CaMg3H4As4 (P2)

CaMg3H4As4 was built from MgHN (Ama2) by replacing 25% of the Mg by Ca in an ordered pattern, then replacing N by As.

Method
The geometry is from PBEsol (our DFT code, 420 eV cutoff) under symmetry constraints. Single-point runs followed with the hybrid r2SCANh (VASP). Values from the machine-learned potential MACE-MPA-0 follow a separate relaxation.

Computing times, on virtual CPUs of a shared AMD EPYC server
Method | k-points | One run
PBEsol (our DFT code) | 5×4×4 | 48 s on 1 CPU
r2SCAN (VASP) | 5×4×4 | not given
TM (VASP) | 5×4×4 | not given
r2SCANh (VASP) | 3×3×2 | not given
MACE-MPA-0 | n/a | under 1 s on 1 CPU
One run is the wall time to compute the 12-atom cell from scratch, at fixed geometry with those k-points, plus any analysis of its bands, orbitals and charges, which differs between methods.

The cell's proportions changed by 40% as it relaxed. r2SCANh is a global hybrid on r2SCAN.

Structure
The crystal is monoclinic (P2). Its primitive cell in extended XYZ format, in Å:
12
Lattice="0 0 4.5973 0.3057 -6.7575 0 7.069 -0.3792 0" pbc="T T T"
H 2.18 -6.298 2.388
H 1.863 -2.95 0.164
H 5.194 -0.839 2.388
H 5.512 -4.187 0.164
As 1.972 -5.348 1.168
As 1.984 -2.078 3.488
As 5.402 -1.789 1.168
As 5.391 -5.059 3.488
Ca 0 0 3.752
Mg 0.153 -3.379 2.015
Mg 3.534 -0.19 4.573
Mg 3.687 -3.568 2.155

Properties
Property | PBEsol | r2SCANh | MACE-MPA-0
Band gap (eV) | 0.88 | 1.94 | n/a
Formation energy (eV/atom) | −0.338 | n/a | −0.364
Volume per atom (Å³) | 18.26 | n/a | 18.95
Bulk modulus (GPa) | 26 | n/a | 32

In PBEsol the gap is direct; the valence edge is mainly As p; the conduction edge is mainly Mg s and As s. The hybrid HSE06 in our DFT code has no result, as it relaxes the crystal to another structure. The hybrid HSE06 in the program VASP has no result, as it relaxes the crystal to another structure.

Stability
At 0 K, PBEsol finds no imaginary vibration at the zone centre.